Relaxed structures: MgPb4SSe4

In MgPb4SSe4, every Mg atom was replaced by Be or Zn. Each began in the structure of MgPb4SSe4, and the atoms and the lattice relaxed within its symmetry.

MgPb4SSe4 (I4mm), unstable to distortion according to a learned potential, relaxed in LDA (CP2K):
{"group": "I4mm", "cell": {"a": 4.173, "c": 29.238}, "sites": [["Mg", "2a", 0, 0, 0.1999], ["Pb", "2a", 0, 0, 0.3989], ["Pb", "2a", 0, 0, 0.6031], ["Pb", "2a", 0, 0, 0.7992], ["Pb", "2a", 0, 0, 0.9983], ["S", "2a", 0, 0, 0.9012], ["Se", "2a", 0, 0, 0.1074], ["Se", "2a", 0, 0, 0.2926], ["Se", "2a", 0, 0, 0.4987], ["Se", "2a", 0, 0, 0.7009]]}

ZnPb4SSe4 (I4mm), unstable to distortion according to a learned potential, relaxed in LDA (CP2K):
{"group": "I4mm", "cell": {"a": 4.166, "c": 28.911}, "sites": [["Pb", "2a", 0, 0, 0.3981], ["Pb", "2a", 0, 0, 0.6048], ["Pb", "2a", 0, 0, 0.7973], ["Pb", "2a", 0, 0, 0.9986], ["S", "2a", 0, 0, 0.9023], ["Se", "2a", 0, 0, 0.1132], ["Se", "2a", 0, 0, 0.2871], ["Se", "2a", 0, 0, 0.4977], ["Se", "2a", 0, 0, 0.701], ["Zn", "2a", 0, 0, 0.1999]]}
